Relaxed structures: Mg4Rh8Al3Si

In Mg4Rh8Al3Si, every Rh atom was replaced by Co, Ir or Au. Each began in the structure of Mg4Rh8Al3Si, and the atoms and the lattice relaxed within its symmetry.

Mg4Rh8Al3Si (Pm-3m), relaxed in r2SCAN+rVV10:
{"group": "Pm-3m", "cell": {"a": 5.999}, "sites": [["Al", "3c", 0, 0.5, 0.5], ["Mg", "1b", 0.5, 0.5, 0.5], ["Mg", "3d", 0, 0, 0.5], ["Rh", "8g", 0.2465, 0.2465, 0.2465], ["Si", "1a", 0, 0, 0]]}

Mg4Co8Al3Si (Pm-3m), relaxed in PBEsol:
{"group": "Pm-3m", "cell": {"a": 5.744}, "sites": [["Al", "3c", 0, 0.5, 0.5], ["Co", "8g", 0.2443, 0.2443, 0.2443], ["Mg", "1b", 0.5, 0.5, 0.5], ["Mg", "3d", 0, 0, 0.5], ["Si", "1a", 0, 0, 0]]}

Mg4Co8Al3Si (Pm-3m), relaxed in r2SCAN+rVV10:
{"group": "Pm-3m", "cell": {"a": 5.735}, "sites": [["Al", "3c", 0, 0.5, 0.5], ["Co", "8g", 0.2446, 0.2446, 0.2446], ["Mg", "1b", 0.5, 0.5, 0.5], ["Mg", "3d", 0, 0, 0.5], ["Si", "1a", 0, 0, 0]]}

Mg4Ir8Al3Si (Pm-3m), relaxed in PBEsol:
{"group": "Pm-3m", "cell": {"a": 6.025}, "sites": [["Al", "3c", 0, 0.5, 0.5], ["Ir", "8g", 0.2468, 0.2468, 0.2468], ["Mg", "1b", 0.5, 0.5, 0.5], ["Mg", "3d", 0, 0, 0.5], ["Si", "1a", 0, 0, 0]]}

Mg4Ir8Al3Si (Pm-3m), relaxed in r2SCAN+rVV10:
{"group": "Pm-3m", "cell": {"a": 6.019}, "sites": [["Al", "3c", 0, 0.5, 0.5], ["Ir", "8g", 0.2469, 0.2469, 0.2469], ["Mg", "1b", 0.5, 0.5, 0.5], ["Mg", "3d", 0, 0, 0.5], ["Si", "1a", 0, 0, 0]]}

Mg4Au8Al3Si (Pm-3m), relaxed in PBEsol:
{"group": "Pm-3m", "cell": {"a": 6.414}, "sites": [["Al", "3c", 0, 0.5, 0.5], ["Au", "8g", 0.2519, 0.2519, 0.2519], ["Mg", "1b", 0.5, 0.5, 0.5], ["Mg", "3d", 0, 0, 0.5], ["Si", "1a", 0, 0, 0]]}

Mg4Au8Al3Si (Pm-3m), relaxed in r2SCAN+rVV10:
{"group": "Pm-3m", "cell": {"a": 6.412}, "sites": [["Al", "3c", 0, 0.5, 0.5], ["Au", "8g", 0.2523, 0.2523, 0.2523], ["Mg", "1b", 0.5, 0.5, 0.5], ["Mg", "3d", 0, 0, 0.5], ["Si", "1a", 0, 0, 0]]}

Mg4Co8Al3Si (Pm-3m), held on the lattice of Mg4Rh8Al3Si, relaxed in r2SCAN:
{"group": "Pm-3m", "cell": {"a": 6.015}, "sites": [["Al", "3c", 0, 0.5, 0.5], ["Co", "8g", 0.242, 0.242, 0.242], ["Mg", "1b", 0.5, 0.5, 0.5], ["Mg", "3d", 0, 0, 0.5], ["Si", "1a", 0, 0, 0]]}

Mg4Co8Al3Si (Pm-3m), held on the lattice of Mg4Rh8Al3Si, relaxed in PBEsol:
{"group": "Pm-3m", "cell": {"a": 6.002}, "sites": [["Al", "3c", 0, 0.5, 0.5], ["Co", "8g", 0.2417, 0.2417, 0.2417], ["Mg", "1b", 0.5, 0.5, 0.5], ["Mg", "3d", 0, 0, 0.5], ["Si", "1a", 0, 0, 0]]}

Mg4Co8Al3Si (Pm-3m), held on the lattice of Mg4Rh8Al3Si, relaxed in r2SCAN+rVV10:
{"group": "Pm-3m", "cell": {"a": 6.0}, "sites": [["Al", "3c", 0, 0.5, 0.5], ["Co", "8g", 0.2422, 0.2422, 0.2422], ["Mg", "1b", 0.5, 0.5, 0.5], ["Mg", "3d", 0, 0, 0.5], ["Si", "1a", 0, 0, 0]]}
